Relaxed structures: MnO2

Films of MnO2 with (001) faces were cut to different thicknesses. Each has the bulk's composition, and bare surfaces. The in-plane lattice was held at the bulk's, and all atoms relaxed.

MnO2 (Pnma), spin-polarized, not the ground state, relaxed in PBEsol (GPAW):
{"group": "Pnma", "cell": {"a": 8.973, "b": 2.852, "c": 4.66}, "sites": [["Mn", "4c", 0.1349, 0.75, 0.5609], ["O", "4c", 0.0197, 0.25, 0.7173], ["O", "4c", 0.2406, 0.25, 0.3927]]}

The (001) surface of MnO2 (Pnma), 4.6 Å film, spin-polarized, not the ground state, relaxed in PBEsol (GPAW):
12
Lattice="9.1658 0 0 0 2.8542 0 0 0 17.2704" pbc="T T F"
O 0.222 0.714 6.534
O 7.043 2.141 7.062
Mn 1.132 2.141 7.389
Mn 7.876 0.714 7.786
O 2.225 0.714 7.912
O 8.998 2.141 8.599
O 4.416 2.141 8.672
O 6.808 0.714 9.358
Mn 3.294 0.714 9.485
Mn 5.715 2.141 9.882
O 2.461 2.141 10.208
O 4.805 0.714 10.737

The (001) surface of MnO2 (Pnma), 6.9 Å film, spin-polarized, not the ground state, relaxed in PBEsol (GPAW):
18
Lattice="9.1658 0 0 0 2.8542 0 0 0 19.5632" pbc="T T F"
O 0.249 0.714 6.536
O 7.048 2.141 6.97
Mn 1.136 2.141 7.412
Mn 7.843 0.714 7.727
O 2.228 0.714 7.964
O 8.954 2.141 8.563
O 4.401 2.141 8.76
O 6.745 0.714 9.288
Mn 3.377 0.714 9.508
Mn 5.789 2.141 10.055
O 2.421 2.141 10.276
O 4.764 0.714 10.803
O 0.212 0.714 11
O 6.937 2.141 11.599
Mn 1.323 2.141 11.836
Mn 8.03 0.714 12.151
O 2.118 0.714 12.593
O 8.917 2.141 13.027

The (001) surface of MnO2 (Pnma), 9.2 Å film, spin-polarized, not the ground state, relaxed in PBEsol (GPAW):
24
Lattice="9.1658 0 0 0 2.8542 0 0 0 21.8561" pbc="T T F"
O 0.27 0.714 6.529
O 7.066 2.141 6.931
Mn 1.143 2.141 7.417
Mn 7.849 0.714 7.701
O 2.225 0.714 7.988
O 8.948 2.141 8.553
O 4.387 2.141 8.773
O 6.731 0.714 9.239
Mn 3.371 0.714 9.529
Mn 5.807 2.141 10.036
O 2.412 2.141 10.306
O 4.787 0.714 10.793
O 0.204 0.714 11.063
O 6.995 2.141 11.55
Mn 1.224 2.141 11.82
Mn 7.954 0.714 12.327
O 2.148 0.714 12.617
O 8.97 2.141 13.083
O 4.366 2.141 13.303
O 6.808 0.714 13.868
Mn 3.266 0.714 14.155
Mn 5.726 2.141 14.439
O 2.483 2.141 14.925
O 4.852 0.714 15.327
